Relaxed structures: Bi2SeO5

One point defect at a time was put into Bi2SeO5: O vacancy (site 4 of 6); O interstitial. The perfect cell has 32 atoms. Its lattice was held, and the atoms relaxed.

A neutral O vacancy (site 4 of 6) in Bi2SeO5 (Aem2), 32-atom cell, relaxed in PBE+D3(BJ):
31
Lattice="0 0 5.5241 0 -8.2108 2.7621 11.386 0 0" pbc="T T T"
O 8.428 -0.82 0.707
O 10.564 -2.423 1.157
O 5.718 -2.763 1.27
O 5.74 -0.039 1.503
O 2.276 -2.62 1.601
O 7.961 -4.073 2.18
Se 1.628 -6.672 2.57
Bi 9.935 -4.14 2.746
Bi 6.962 -1.478 2.708
Bi 6.924 -6.908 2.755
Se 1.519 -1.508 2.799
Bi 4.367 -4.185 2.87
O 3.162 -7.027 3.22
O 3.031 -0.865 3.456
O 0.941 -5.533 3.657
O 5.61 -2.742 4.012
O 5.606 -5.554 4.076
O 5.705 -0.089 4.239
O 9.044 -5.711 4.304
O 9.109 -2.567 4.391
O 3.342 -3.742 4.868
Se 9.833 -6.792 5.433
Bi 4.308 -1.547 5.411
Bi 4.445 -6.976 5.518
Bi 1.38 -3.99 5.513
Se 9.834 -1.417 5.474
Bi 6.969 -4.176 5.645
O 8.465 -7.41 6.232
O 10.534 -5.695 6.579
O 2.237 -5.649 6.776
O 5.757 -5.608 6.8

A neutral O interstitial in Bi2SeO5 (Aem2), 32-atom cell, relaxed in PBE+D3(BJ):
33
Lattice="0 0 5.5241 0 -8.2108 2.7621 11.386 0 0" pbc="T T T"
O 8.452 -0.776 0.657
O 10.554 -2.478 1.033
O 5.807 -2.596 1.276
O 2.325 -2.402 1.294
O 7.998 -4.26 2.145
Se 1.574 -1.507 2.611
Se 1.593 -6.783 2.653
Bi 6.979 -6.677 2.681
Bi 9.993 -4.251 2.735
Bi 6.899 -1.255 2.774
Bi 4.345 -4.009 2.893
O 3.025 -7.357 3.422
O 3.005 -0.982 3.381
O 1.014 -2.822 3.578
O 0.804 -5.897 3.9
O 5.602 -5.459 3.993
O 5.606 -2.615 4.052
O 5.682 -8.126 4.257
O 9.096 -5.675 4.284
O 9.071 -2.519 4.268
O 10.793 -0.413 4.786
O 3.413 -4.346 4.921
Se 9.796 -6.812 5.435
Bi 4.345 -6.673 5.431
Se 9.765 -1.501 5.439
Bi 1.425 -4.131 5.492
Bi 4.441 -1.256 5.52
Bi 6.977 -4.048 5.661
O 8.301 -7.242 6.147
O 10.556 -5.732 6.556
O 5.707 -5.438 6.777
O 5.698 -8.126 7.01
O 2.346 -5.535 7.201
